Crystal record: W3Rh2Pt (P4/mmm)

W3Rh2Pt was derived from V3Rh2Pt (P4/mmm) by replacing V by W.

Method
Our DFT code relaxed the cell in r2SCAN, with our DFT code's soft PAW datasets, plane waves to 500 eV, Gaussian smearing of 0.1 eV. A copy was also relaxed with the hybrid HSE06 (our DFT code).

Computing times, on virtual CPUs of a shared AMD EPYC server
Method | k-points | One run
r2SCAN (our DFT code) | 15×15×4 | 69 s on 1 CPU
r2SCAN+SOC (our DFT code) | 15×15×4 | 75 s on 2 CPUs
OFR2 (VASP) | 15×15×4 | not given
HSE06 (our DFT code) | 12×12×3 | 39 s on 6 CPUs
HSE12s (our DFT code) | 12×12×3 | 35 s on 6 CPUs
One run is the wall time to compute the 6-atom cell from scratch, at fixed geometry with those k-points, plus any analysis of its bands, orbitals and charges, which differs between methods.

The plasma energy is the unscreened one, from the bands' slopes on the Fermi surface, which was sampled on a fine grid of its own, and not on the k-mesh. It is not the plasmon's energy, which is shifted by transitions between bands. Among metals that have been measured, Drude fits to optical data mostly come within 10% of such values for simple and noble metals. They are up to about 40% lower for transition metals and their compounds, and lower still for strongly correlated ones. The mean over directions is a root mean square. Spin-orbit coupling can matter with Pt and W: in tests on metals with 5d elements, it lowered the plasma energy by 5% typically and 17% at most. The resistivity is only the part that phonons cause in a perfect, ordered crystal, by the Boltzmann equation with harmonic phonons and no thermal expansion. In tests, half of 74 compounds measured 1.1 to 2 times r2SCAN's value, or 1.2 to 2.1 times PBEsol's, in part from their defects. A quarter measured more, carbides often several times as much, and a few about a third less than was computed. Spin-orbit coupling is left out, and can matter with Pt or W: in tests with Ta, W, Re, Ir and Pt, leaving it out put the resistivity 4 to 36% low. The mean over directions is the inverse of the mean conductivity, and is near a polycrystal's value. HSE06 tends to make a metal's bands too wide and its moments too large, so a GGA is often nearer to measurement.

Properties
Property | r2SCAN | HSE06
Formation energy (eV/atom) | −0.172 | −0.219
Volume per atom (Å³) | 14.84 | 14.68
Resistivity from phonons at 300 K (mean over directions), in μΩ cm | 12.4 | n/a
Drude plasma energy (mean over directions), in eV | 5.81 | n/a

It has no band gap in r2SCAN, and the states at the Fermi level are mainly W d and Rh d. It has none in HSE06 or HSE12s either.

Stability
At 0 K, r2SCAN finds no imaginary vibration in a supercell of 300 atoms, though the machine-learned potential SevenNet-0 finds it unstable, with imaginary vibration in a supercell of 24 atoms (down to 63i cm⁻¹).

Structure
The crystal is tetragonal (P4/mmm). Its primitive cell in POSCAR format:
W3Rh2Pt
1.0
2.7286 0 0
0 2.7286 0
0 0 11.9563
W Rh Pt
3 2 1
Direct
0 0 0
0 0 0.3267
0 0 0.6733
0.5 0.5 0.1646
0.5 0.5 0.8354
0.5 0.5 0.5